Relaxed structures: LiMg2Ga

Films of LiMg2Ga with (110) faces were cut to different thicknesses. Each has the bulk's composition, and bare surfaces. The in-plane lattice was held at the bulk's, and all atoms relaxed.

The (110) surface of LiMg2Ga (Fm-3m), 4.6 Å film, relaxed in LDA (GPAW):
8
Lattice="4.6159 0 0 0 6.5279 0 0 0 15.3026" pbc="T T F"
Li 2.308 0 6.361
Mg 0 1.746 6.461
Mg 0 4.782 6.461
Ga 2.308 3.264 6.701
Ga 0 0 8.602
Mg 2.308 1.518 8.841
Mg 2.308 5.01 8.841
Li 0 3.264 8.942

The (110) surface of LiMg2Ga (Fm-3m), 6.9 Å film, relaxed in LDA (GPAW):
12
Lattice="4.6159 0 0 0 6.5279 0 0 0 17.6053" pbc="T T F"
Li 2.308 0 6.189
Mg 0 1.687 6.421
Mg 0 4.841 6.421
Ga 2.308 3.264 6.552
Ga 0 0 8.803
Mg 2.308 1.59 8.803
Li 0 3.264 8.803
Mg 2.308 4.938 8.803
Ga 2.308 3.264 11.053
Mg 0 1.687 11.184
Mg 0 4.841 11.184
Li 2.308 0 11.417

The (110) surface of LiMg2Ga (Fm-3m), 9.2 Å film, relaxed in LDA (GPAW):
16
Lattice="4.6159 0 0 0 6.5279 0 0 0 19.9079" pbc="T T F"
Mg 0 1.702 6.327
Mg 0 4.826 6.327
Li 2.308 0 6.356
Ga 2.308 3.264 6.551
Ga 0 0 8.684
Li 0 3.264 8.71
Mg 2.308 1.638 8.81
Mg 2.308 4.889 8.81
Mg 0 1.625 11.097
Mg 0 4.902 11.097
Li 2.308 0 11.198
Ga 2.308 3.264 11.224
Ga 0 0 13.357
Mg 2.308 1.562 13.581
Li 0 3.264 13.551
Mg 2.308 4.966 13.581
